Relaxed structures: LaC2

In LaC2, every C atom was replaced by B, Si or I. Each began in the structure of LaC2, and the atoms and the lattice relaxed within its symmetry.

LaC2 (I4/mmm), relaxed in LDA (Quantum ESPRESSO):
{"group": "I4/mmm", "cell": {"a": 3.86, "c": 6.493}, "sites": [["C", "4e", 0, 0, 0.4009], ["La", "2a", 0, 0, 0]]}

LaB2 (I4/mmm), unstable to distortion according to a learned potential, relaxed in r2SCAN (VASP):
{"group": "I4/mmm", "cell": {"a": 4.068, "c": 7.005}, "sites": [["B", "4e", 0, 0, 0.3907], ["La", "2a", 0, 0, 0]]}

LaB2 (I4/mmm), unstable to distortion according to a learned potential, relaxed in PBEsol (VASP):
{"group": "I4/mmm", "cell": {"a": 3.974, "c": 6.894}, "sites": [["B", "4e", 0, 0, 0.3876], ["La", "2a", 0, 0, 0]]}

LaB2 (I4/mmm), unstable to distortion according to a learned potential, relaxed in LDA (Quantum ESPRESSO):
{"group": "I4/mmm", "cell": {"a": 3.948, "c": 6.842}, "sites": [["B", "4e", 0, 0, 0.3877], ["La", "2a", 0, 0, 0]]}

LaSi2 (I4/mmm), unstable to distortion according to a learned potential, relaxed in r2SCAN (VASP):
{"group": "I4/mmm", "cell": {"a": 4.371, "c": 8.198}, "sites": [["La", "2a", 0, 0, 0], ["Si", "4e", 0, 0, 0.3658]]}

LaSi2 (I4/mmm), unstable to distortion according to a learned potential, relaxed in LDA (Quantum ESPRESSO):
{"group": "I4/mmm", "cell": {"a": 4.221, "c": 8.082}, "sites": [["La", "2a", 0, 0, 0], ["Si", "4e", 0, 0, 0.3628]]}

LaB2 (I4/mmm), held on the lattice of LaC2, relaxed in r2SCAN (VASP):
{"group": "I4/mmm", "cell": {"a": 3.951, "c": 6.57}, "sites": [["B", "4e", 0, 0, 0.3845], ["La", "2a", 0, 0, 0]]}

LaB2 (I4/mmm), held on the lattice of LaC2, relaxed in PBEsol (VASP):
{"group": "I4/mmm", "cell": {"a": 3.891, "c": 6.528}, "sites": [["B", "4e", 0, 0, 0.3822], ["La", "2a", 0, 0, 0]]}

LaB2 (I4/mmm), held on the lattice of LaC2, relaxed in LDA (Quantum ESPRESSO):
{"group": "I4/mmm", "cell": {"a": 3.86, "c": 6.493}, "sites": [["B", "4e", 0, 0, 0.3825], ["La", "2a", 0, 0, 0]]}
